Relaxed structures: SiN2

In SiN2, one N atom in 32 was replaced by Be, Ni or Ga. All runs used one cell of 48 atoms, in which the atoms and the lattice relaxed.

Be substituting for N in SiN2 (Pa-3), 1 in 32, spin-polarized, relaxed in r2SCAN:
{"group": "R3", "cell": {"a": 12.62, "c": 7.777}, "sites": [["Be", "3a", 0, 0, 0.4374], ["N", "3a", 0, 0, 0.6275], ["N", "9b", 0.0016, 0.5007, 0.5922], ["N", "9b", 0.0017, 0.5007, 0.4028], ["N", "9b", 0.02, 0.6352, 0.1345], ["N", "9b", 0.0207, 0.1367, 0.1306], ["N", "9b", 0.0321, 0.2181, 0.4676], ["N", "9b", 0.0513, 0.3526, 0.1973], ["N", "9b", 0.053, 0.8524, 0.1943], ["N", "9b", 0.1377, 0.1171, 0.8692], ["N", "9b", 0.1466, 0.6993, 0.1984], ["N", "9b", 0.1862, 0.467, 0.4694], ["Si", "3a", 0, 0, 0.9998], ["Si", "9b", 0.0004, 0.5, 0.9994], ["Si", "9b", 0.0816, 0.9177, 0.6698], ["Si", "9b", 0.0833, 0.4158, 0.6645], ["Si", "9b", 0.0834, 0.6677, 0.6654], ["Si", "9b", 0.1745, 0.0873, 0.3231]]}

Be substituting for N in SiN2 (Pa-3), 1 in 32, spin-polarized, relaxed in PBEsol:
{"group": "R3", "cell": {"a": 12.622, "c": 7.777}, "sites": [["Be", "3a", 0, 0, 0.4369], ["N", "3a", 0, 0, 0.6279], ["N", "9b", 0.0017, 0.5007, 0.4036], ["N", "9b", 0.0017, 0.5008, 0.5913], ["N", "9b", 0.0207, 0.6355, 0.1348], ["N", "9b", 0.0213, 0.1369, 0.131], ["N", "9b", 0.0317, 0.2184, 0.468], ["N", "9b", 0.0516, 0.3532, 0.197], ["N", "9b", 0.0533, 0.853, 0.194], ["N", "9b", 0.138, 0.1169, 0.8689], ["N", "9b", 0.146, 0.699, 0.198], ["N", "9b", 0.1868, 0.4673, 0.4697], ["Si", "3a", 0, 0, 0.9996], ["Si", "9b", 0.0004, 0.4999, 0.9994], ["Si", "9b", 0.0817, 0.9176, 0.6695], ["Si", "9b", 0.0833, 0.4159, 0.6646], ["Si", "9b", 0.0834, 0.6677, 0.6655], ["Si", "9b", 0.1743, 0.0872, 0.3233]]}

Ni substituting for N in SiN2 (Pa-3), 1 in 32, spin-polarized, relaxed in r2SCAN:
{"group": "R3", "cell": {"a": 12.659, "c": 7.79}, "sites": [["N", "3a", 0, 0, 0.6371], ["N", "9b", 0.0023, 0.501, 0.4028], ["N", "9b", 0.0031, 0.5015, 0.5919], ["N", "9b", 0.0196, 0.635, 0.1349], ["N", "9b", 0.0208, 0.1371, 0.1307], ["N", "9b", 0.0316, 0.2182, 0.4676], ["N", "9b", 0.0511, 0.3524, 0.1977], ["N", "9b", 0.0529, 0.8516, 0.1943], ["N", "9b", 0.1383, 0.1173, 0.8706], ["N", "9b", 0.1464, 0.6996, 0.1979], ["N", "9b", 0.1861, 0.4667, 0.4701], ["Ni", "3a", 0, 0, 0.4128], ["Si", "3a", 0, 0, 0.0008], ["Si", "9b", 0.0004, 0.5001, 0.9998], ["Si", "9b", 0.0815, 0.9179, 0.671], ["Si", "9b", 0.0835, 0.4157, 0.6646], ["Si", "9b", 0.0836, 0.6682, 0.6659], ["Si", "9b", 0.1788, 0.0897, 0.3236]]}

Ni substituting for N in SiN2 (Pa-3), 1 in 32, spin-polarized, relaxed in PBEsol:
{"group": "R3", "cell": {"a": 12.662, "c": 7.788}, "sites": [["N", "3a", 0, 0, 0.6381], ["N", "9b", 0.0023, 0.501, 0.4035], ["N", "9b", 0.0033, 0.5016, 0.5909], ["N", "9b", 0.0202, 0.6353, 0.1351], ["N", "9b", 0.0215, 0.1373, 0.1311], ["N", "9b", 0.0312, 0.2186, 0.4679], ["N", "9b", 0.0513, 0.3529, 0.1974], ["N", "9b", 0.0532, 0.8522, 0.194], ["N", "9b", 0.1386, 0.1171, 0.8702], ["N", "9b", 0.1458, 0.6992, 0.1974], ["N", "9b", 0.1868, 0.467, 0.4703], ["Ni", "3a", 0, 0, 0.4141], ["Si", "3a", 0, 0, 0.0006], ["Si", "9b", 0.0004, 0.5001, 0.9998], ["Si", "9b", 0.0817, 0.9178, 0.6703], ["Si", "9b", 0.0836, 0.4158, 0.6647], ["Si", "9b", 0.0836, 0.6682, 0.6659], ["Si", "9b", 0.1786, 0.0895, 0.3238]]}

Ga substituting for N in SiN2 (Pa-3), 1 in 32, spin-polarized, relaxed in r2SCAN:
{"group": "R3", "cell": {"a": 12.723, "c": 7.817}, "sites": [["Ga", "3a", 0, 0, 0.4083], ["N", "3a", 0, 0, 0.637], ["N", "9b", 0.0027, 0.5013, 0.4023], ["N", "9b", 0.0051, 0.5027, 0.5908], ["N", "9b", 0.0196, 0.6352, 0.1358], ["N", "9b", 0.0214, 0.1379, 0.1292], ["N", "9b", 0.0312, 0.2194, 0.4681], ["N", "9b", 0.0499, 0.3516, 0.1987], ["N", "9b", 0.0535, 0.8513, 0.1928], ["N", "9b", 0.1385, 0.1172, 0.8706], ["N", "9b", 0.1456, 0.7006, 0.1996], ["N", "9b", 0.1862, 0.4668, 0.4701], ["Si", "3a", 0, 0, 0.0008], ["Si", "9b", 0.001, 0.5002, 0.0003], ["Si", "9b", 0.0816, 0.9177, 0.6724], ["Si", "9b", 0.084, 0.6685, 0.6658], ["Si", "9b", 0.0841, 0.416, 0.6646], ["Si", "9b", 0.1846, 0.0924, 0.3232]]}

Ga substituting for N in SiN2 (Pa-3), 1 in 32, spin-polarized, relaxed in PBEsol:
{"group": "R3", "cell": {"a": 12.726, "c": 7.816}, "sites": [["Ga", "3a", 0, 0, 0.4081], ["N", "3a", 0, 0, 0.6377], ["N", "9b", 0.0027, 0.5013, 0.403], ["N", "9b", 0.0055, 0.5029, 0.5898], ["N", "9b", 0.0202, 0.6355, 0.1361], ["N", "9b", 0.0221, 0.1382, 0.1297], ["N", "9b", 0.0308, 0.2197, 0.4685], ["N", "9b", 0.0501, 0.352, 0.1986], ["N", "9b", 0.0538, 0.852, 0.1926], ["N", "9b", 0.1389, 0.117, 0.8704], ["N", "9b", 0.145, 0.7003, 0.1993], ["N", "9b", 0.1869, 0.4671, 0.4704], ["Si", "3a", 0, 0, 0.0006], ["Si", "9b", 0.001, 0.5002, 0.0005], ["Si", "9b", 0.0816, 0.9177, 0.6719], ["Si", "9b", 0.084, 0.6686, 0.6658], ["Si", "9b", 0.0842, 0.4161, 0.6647], ["Si", "9b", 0.1847, 0.0924, 0.3233]]}
